Relaxed structures: Hf2Zr2C3N

One point defect at a time was put into Hf2Zr2C3N: N vacancy; Hf vacancy; O interstitial. The perfect cell has 32 atoms. Its lattice was held, and the atoms relaxed.

Hf2Zr2C3N (R-3m), relaxed in r2SCAN (VASP):
{"group": "R-3m", "cell": {"a": 3.287, "c": 32.202}, "sites": [["C", "3b", 0, 0, 0.5], ["C", "6c", 0, 0, 0.2533], ["Hf", "6c", 0, 0, 0.3757], ["N", "3a", 0, 0, 0], ["Zr", "6c", 0, 0, 0.1251]]}

A neutral N vacancy in Hf2Zr2C3N (R-3m), 32-atom cell, relaxed in r2SCAN (VASP):
{"group": "R-3m", "cell": {"a": 6.575, "c": 32.202}, "sites": [["C", "3b", 0, 0, 0.5], ["C", "6c", 0, 0, 0.2535], ["C", "9d", 0, 0.5, 0.5], ["C", "18h", 0.001, 0.5005, 0.7465], ["Hf", "6c", 0, 0, 0.3755], ["Hf", "18h", 0.0086, 0.5043, 0.376], ["N", "9e", 0, 0.5, 0], ["Zr", "6c", 0, 0, 0.1244], ["Zr", "18h", 0.0011, 0.5005, 0.1253]]}

A neutral N vacancy in Hf2Zr2C3N (R-3m), 32-atom cell, relaxed in PBEsol (VASP):
{"group": "R-3m", "cell": {"a": 6.53, "c": 31.949}, "sites": [["C", "3b", 0, 0, 0.5], ["C", "6c", 0, 0, 0.2531], ["C", "9d", 0, 0.5, 0.5], ["C", "18h", 0.0009, 0.5004, 0.7469], ["Hf", "6c", 0, 0, 0.3752], ["Hf", "18h", 0.0084, 0.5042, 0.3759], ["N", "9e", 0, 0.5, 0], ["Zr", "6c", 0, 0, 0.1244], ["Zr", "18h", 0.0011, 0.5005, 0.1252]]}

A neutral Hf vacancy in Hf2Zr2C3N (R-3m), 32-atom cell, relaxed in r2SCAN (VASP):
{"group": "R3m", "cell": {"a": 6.575, "c": 32.202}, "sites": [["C", "3a", 0, 0, 0.0006], ["C", "3a", 0, 0, 0.2463], ["C", "3a", 0, 0, 0.7532], ["C", "9b", 0.0039, 0.502, 0.2478], ["C", "9b", 0.1669, 0.3338, 0.333], ["C", "9b", 0.1737, 0.3475, 0.0846], ["Hf", "3a", 0, 0, 0.8747], ["Hf", "9b", 0.0012, 0.5006, 0.1246], ["Hf", "9b", 0.0073, 0.5036, 0.8728], ["N", "3a", 0, 0, 0.4993], ["N", "9b", 0.0179, 0.5089, 0.5032], ["Zr", "3a", 0, 0, 0.3747], ["Zr", "3a", 0, 0, 0.6243], ["Zr", "9b", 0.0008, 0.5004, 0.6245], ["Zr", "9b", 0.169, 0.338, 0.7104]]}

A neutral Hf vacancy in Hf2Zr2C3N (R-3m), 32-atom cell, relaxed in PBEsol (VASP):
{"group": "R3m", "cell": {"a": 6.53, "c": 31.949}, "sites": [["C", "3a", 0, 0, 0.0005], ["C", "3a", 0, 0, 0.2467], ["C", "3a", 0, 0, 0.7529], ["C", "9b", 0.0037, 0.5018, 0.2479], ["C", "9b", 0.1669, 0.3338, 0.3331], ["C", "9b", 0.1728, 0.3457, 0.0846], ["Hf", "3a", 0, 0, 0.8749], ["Hf", "9b", 0.0001, 0.5, 0.125], ["Hf", "9b", 0.0065, 0.5033, 0.8727], ["N", "3a", 0, 0, 0.4994], ["N", "9b", 0.0169, 0.5084, 0.5027], ["Zr", "3a", 0, 0, 0.3748], ["Zr", "3a", 0, 0, 0.6243], ["Zr", "9b", 0.0006, 0.5003, 0.6244], ["Zr", "9b", 0.1687, 0.3374, 0.7102]]}

A neutral O interstitial in Hf2Zr2C3N (R-3m), 32-atom cell, relaxed in r2SCAN (VASP):
33
Lattice="6.5746 0 0 -3.2873 -5.6938 0 3.2873 1.8979 -10.7339" pbc="T T T"
N 4.938 -0.955 -10.729
N 6.578 1.894 -10.721
Hf 3.296 -1.895 -9.386
Hf 6.562 -1.893 -9.408
Hf 4.932 0.937 -9.386
Hf 8.231 0.94 -9.378
C 3.295 -0.006 -8.251
C 1.632 -2.842 -8.168
C 4.935 -2.835 -8.156
C 6.565 -0.012 -8.156
Zr 0.013 -3.692 -6.778
Zr 1.559 -1.015 -6.778
Zr 3.253 -3.778 -6.706
Zr 4.902 -0.934 -6.697
O 2.73 0.32 -5.791
C 6.564 -1.894 -5.384
C 1.761 -4.724 -5.32
C 4.859 -4.705 -5.335
C 3.327 -2.013 -5.32
Zr 1.676 -2.868 -4.018
Zr 4.934 -2.826 -3.985
Zr 6.556 -0.016 -3.985
Zr 3.328 -0.026 -3.865
C 0.014 -3.813 -2.554
C 3.303 -3.807 -2.559
C 1.664 -0.956 -2.554
C 4.948 -0.961 -2.546
Hf -1.639 -4.75 -1.329
Hf 1.67 -4.746 -1.326
Hf 0.023 -1.913 -1.341
Hf 3.3 -1.923 -1.326
N -3.287 -5.693 -0.001
N -1.646 -2.851 -0.001

A neutral O interstitial in Hf2Zr2C3N (R-3m), 32-atom cell, relaxed in PBEsol (VASP):
33
Lattice="6.5297 0 0 -3.2649 -5.6549 0 3.2649 1.885 -10.6498" pbc="T T T"
N 4.902 -0.947 -10.644
N 6.534 1.881 -10.638
Hf 3.273 -1.883 -9.323
Hf 6.519 -1.881 -9.342
Hf 4.898 0.932 -9.323
Hf 8.172 0.935 -9.311
C 3.271 -0.006 -8.168
C 1.624 -2.825 -8.098
C 4.899 -2.813 -8.081
C 6.516 -0.011 -8.081
Zr 3.233 -3.754 -6.664
Zr 0.014 -3.667 -6.732
Zr 1.549 -1.009 -6.732
Zr 4.872 -0.93 -6.653
O 2.72 0.313 -5.743
C 1.744 -4.692 -5.28
C 4.834 -4.678 -5.297
C 3.302 -1.995 -5.28
C 6.518 -1.88 -5.339
Zr 1.661 -2.846 -3.982
Zr 4.901 -2.808 -3.949
Zr 6.513 -0.016 -3.949
Zr 3.307 -0.027 -3.826
C 3.279 -3.78 -2.552
C 0.014 -3.785 -2.544
C 4.916 -0.955 -2.533
C 1.65 -0.95 -2.544
Hf -1.629 -4.716 -1.311
Hf 1.657 -4.713 -1.307
Hf 0.021 -1.899 -1.32
Hf 3.276 -1.909 -1.307
N -1.633 -2.83 0.001
N 0 -0.001 0.001
